YSc3P4 (R-3m)

This crystal was derived from YSc3N4 (R-3m; itself made from ScN by substitution) by replacing N by P.

Method
We optimised the atoms and lattice with plane-wave PBEsol in VASP, keeping the symmetry. For comparison we relaxed it with the machine-learned potential PET-OMAD-S.

Computing times, on virtual CPUs of a shared server
Method | k-points | One run
PBEsol (VASP) | 12×12×12 | 3.3 min on 6 CPUs
PET-OMAD-S | n/a | under 1 s on 1 CPU
One run is the wall time to compute the 8-atom cell from scratch, at fixed geometry with those k-points, plus any analysis of its bands, orbitals and charges, which differs between methods.

The density of states is a broadened average over interpolated bands, and can be 20% or more from the value at the Fermi level itself. The formation energy's elemental references include orthorhombic P.

Properties
Property | PBEsol | PET-OMAD-S
Formation energy (eV/atom) | −1.563 | −1.572
Volume per atom (Å³) | 19.07 | 19.05
Bulk modulus (GPa) | n/a | 91
Density of states at E_F (states/eV per atom) | 0.13 | n/a

It has no band gap in PBEsol, and the states at the Fermi level are mainly Sc d and P p.

Stability
At 0 K, PET-OMAD-S finds no imaginary vibration in a supercell of 32 atoms.

Structure
data_YSc3P4
_symmetry_space_group_name_H-M 'R-3m'
_symmetry_Int_Tables_number 166
_cell_length_a 3.781
_cell_length_b 3.781
_cell_length_c 36.956
_cell_angle_alpha 90
_cell_angle_beta 90
_cell_angle_gamma 120
loop_
_atom_site_label
_atom_site_fract_x
_atom_site_fract_y
_atom_site_fract_z
P1 0 0 0.1262
P2 0 0 0.3789
Sc1 0 0 0.2476
Sc2 0 0 0.5
Y1 0 0 0